Triclinic Co8P8Te5Se3 from first principles

This crystal was built from CoPSe (Pbca) by replacing 62.5% of the Se by Te in an ordered pattern.

HSE06: hybrid DFT (our DFT code), gave the structure
G0W0@PBEsol: many-body GW (VASP), at the HSE06 geometry

Computing times, on virtual CPUs of a shared AMD EPYC server
Method | k-points | One run
HSE06 (our DFT code) | 3×3×2 | 83 s on 4 CPUs
r2SCAN (our DFT code) | 4×4×2 | 95 s on 2 CPUs
r2SCAN+rVV10 (our DFT code) | 4×4×2 | 94 s on 2 CPUs
HSEsol (our DFT code) | 3×3×2 | 2.9 min on 2 CPUs
G0W0@PBEsol (VASP) | 3×3×1 | not given
evGW@r2SCAN (VASP) | 2×2×1 | not given
One run is the wall time to compute the 24-atom cell from scratch, at fixed geometry with those k-points, plus any analysis of its bands, orbitals and charges, which differs between methods. Semilocal runs correct the energies, forces and stresses of HSE06 (our DFT code) and HSEsol (our DFT code) for a coarse k-mesh, and a single run's time leaves them out.

The G0W0@PBEsol k-mesh misses a band edge, which was reached by a step of 0.20 eV along the r2SCAN bands. The properties listed below are for a state with no moment on Co. Spin-orbit coupling is left out of the properties listed below, though the crystal holds Te. The formation energy's elemental references include orthorhombic P. The HSE06 k-mesh is coarse, which can put its gap about 0.05 eV off.

The crystal is triclinic (P1). Its primitive cell in extended XYZ format, in Å:
24
Lattice="5.7172 0.0034 0.0076 0.0034 5.8223 0.0023 0.0151 0.0045 11.4726" pbc="T T T"
P 0.743 3.936 6.433
P 4.946 1.903 5.041
P 2.125 1.888 0.675
P 3.606 3.971 10.706
P 3.609 4.802 5.064
P 2.139 1.059 6.515
P 4.989 1.037 10.768
P 0.736 4.765 0.751
Co 0.119 1.045 1.332
Co 5.666 4.822 10.159
Co 2.75 4.788 7.127
Co 2.966 1.019 4.45
Co 2.992 1.883 10.089
Co 2.8 3.916 1.313
Co 5.595 3.923 4.383
Co 0.074 1.916 7.079
Te 0.678 0.381 3.735
Te 5.044 5.455 7.787
Te 3.555 0.382 2.025
Te 2.194 3.279 3.708
Te 0.701 2.544 9.435
Se 2.207 5.422 9.494
Se 3.533 2.511 7.74
Se 5.061 3.314 1.98

Property | HSE06 | G0W0@PBEsol
Band gap (eV) | 1.08 | 0.83
Formation energy (eV/atom) | −0.370 | n/a
Volume per atom (Å³) | 15.91 | n/a
Bulk modulus (GPa) | 125 | n/a

In HSE06 the gap is indirect. evGW@r2SCAN tends to overestimate gaps. The self-consistent evGW@r2SCAN in the program VASP gives a band gap of 1.20 eV. SOGGA typically makes a semiconductor's gap 1.2 eV too narrow. SOGGA in the program VASP disagrees on the band gap, giving 0.24 eV. PBEsol in our DFT code disagrees on the band gap, giving 0.27 eV.

At 0 K, PBEsol in our DFT code finds no imaginary vibration at the zone centre. Its HSE06 energy of mixing from CoPSe and CoPTe in the Pbca structure is +20 meV/atom.